Crystal record: CuAgAl2S3Te (P1)

CuAgAl2S3Te was modelled from Cu2Al2S3Te (C2) by replacing 50% of the Cu by Ag in an ordered pattern.

r2SCAN: meta-GGA DFT (VASP), gave the structure
G0W0@HSE06: many-body GW (VASP), at the r2SCAN geometry

Computing times, on virtual CPUs of a shared Intel Xeon server
Method | k-points | One run
r2SCAN (VASP) | 5×5×5 | not given
r2SCAN (GPAW) | 5×5×5 | 5.2 min on 8 CPUs
MS2 (GPAW) | 5×5×5 | 6 min on 8 CPUs
DD-RSH-CAM (VASP) | 3×3×3 | not given
HSE06 (VASP) | 3×3×3 | not given
G0W0@HSE06 (VASP) | 2×2×2 | not given
evGW0@r2SCAN (VASP) | 2×2×2 | not given
One run is the wall time to compute the 8-atom cell from scratch, at fixed geometry with those k-points, plus any analysis of its bands, orbitals and charges, which differs between methods. One run of DD-RSH-CAM (VASP) leaves out the run for its permittivity. Semilocal runs correct the energies, forces and stresses of HSE06 (VASP) for a coarse k-mesh, and a single run's time leaves them out.

The G0W0@HSE06 gap is rough, as its basis and k-mesh aren't fully converged. Spin-orbit coupling is left out of the properties listed below, though the crystal holds Te. The formation energy's elemental references include the S8 molecule.

Property | Method and value
Band gap (eV) | r2SCAN gives 1.77, G0W0@HSE06 gives 2.62
Formation energy (eV/atom) | r2SCAN gives −0.776
Volume per atom (Å³) | r2SCAN gives 21.74
Bulk modulus (GPa) | r2SCAN gives 68

In r2SCAN the gap is direct; the valence edge is mainly Cu d and S p. The self-consistent evGW0@r2SCAN in the program VASP gives a band gap of 2.30 eV.

At 0 K, PBEsol in the program VASP finds no imaginary vibration at the zone centre. Its r2SCAN energy of mixing from Cu2Al2S3Te and Ag2Al2S3Te in the C2 structure is +12 meV/atom.

{"space_group": "P1 (No. 1)", "abc_angstrom": [5.613, 5.715, 6.623], "angles": [113.68, 113.98, 90.6], "sites": [["Al", "1a", 0.6751, 0.4001, 0.2633], ["Al", "1a", 0.4113, 0.6043, 0.7364], ["S", "1a", 0.7447, 0.4724, 0.9765], ["S", "1a", 0.5552, 0.7321, 0.5125], ["S", "1a", 0.0244, 0.2925, 0.5123], ["Ag", "1a", 0.1298, 0.8578, 0.2804], ["Cu", "1a", 0.8704, 0.1335, 0.7247], ["Te", "1a", 0.2769, 0.0073, 0.9938]]}